Relaxed structures: TiNbRu2

Films of TiNbRu2 with (110) faces were cut to different thicknesses. Each has the bulk's composition, and bare surfaces. The in-plane lattice was held at the bulk's, and all atoms relaxed.

TiNbRu2 (Fm-3m), relaxed in r2SCAN (VASP):
{"group": "Fm-3m", "cell": {"a": 6.233}, "sites": [["Nb", "4b", 0, 0, 0.5], ["Ru", "8c", 0.25, 0.25, 0.25], ["Ti", "4a", 0, 0, 0]]}

The (110) surface of TiNbRu2 (Fm-3m), 4.4 Å film, relaxed in r2SCAN (VASP):
8
Lattice="4.4072 0 0 0 6.2327 0 0 0 15.1873" pbc="T T F"
Nb 2.204 0 6.511
Ti 2.204 3.116 6.499
Ru 0 1.562 6.66
Ru 0 4.671 6.66
Ru 2.204 1.555 8.527
Ru 2.204 4.678 8.527
Ti 0 0 8.688
Nb 0 3.116 8.677

The (110) surface of TiNbRu2 (Fm-3m), 6.6 Å film, relaxed in r2SCAN (VASP):
12
Lattice="4.4072 0 0 0 6.2327 0 0 0 17.3746" pbc="T T F"
Nb 2.204 0 6.438
Ti 2.204 3.116 6.425
Ru 0 1.547 6.645
Ru 0 4.686 6.645
Ti 0 0 8.687
Ru 2.204 1.552 8.687
Nb 0 3.116 8.687
Ru 2.204 4.681 8.687
Ru 0 1.547 10.729
Ru 0 4.686 10.729
Nb 2.204 0 10.937
Ti 2.204 3.116 10.95

The (110) surface of TiNbRu2 (Fm-3m), 8.7 Å film, relaxed in r2SCAN (VASP):
16
Lattice="4.4072 0 0 0 6.2327 0 0 0 19.5619" pbc="T T F"
Nb 2.204 0 6.395
Ti 2.204 3.116 6.395
Ru 0 1.542 6.658
Ru 0 4.69 6.658
Ti 0 0 8.631
Ru 2.204 1.556 8.668
Nb 0 3.116 8.652
Ru 2.204 4.676 8.668
Nb 2.204 0 10.91
Ru 0 1.56 10.894
Ti 2.204 3.116 10.931
Ru 0 4.673 10.894
Ru 2.204 1.574 12.904
Ru 2.204 4.659 12.904
Ti 0 0 13.167
Nb 0 3.116 13.166
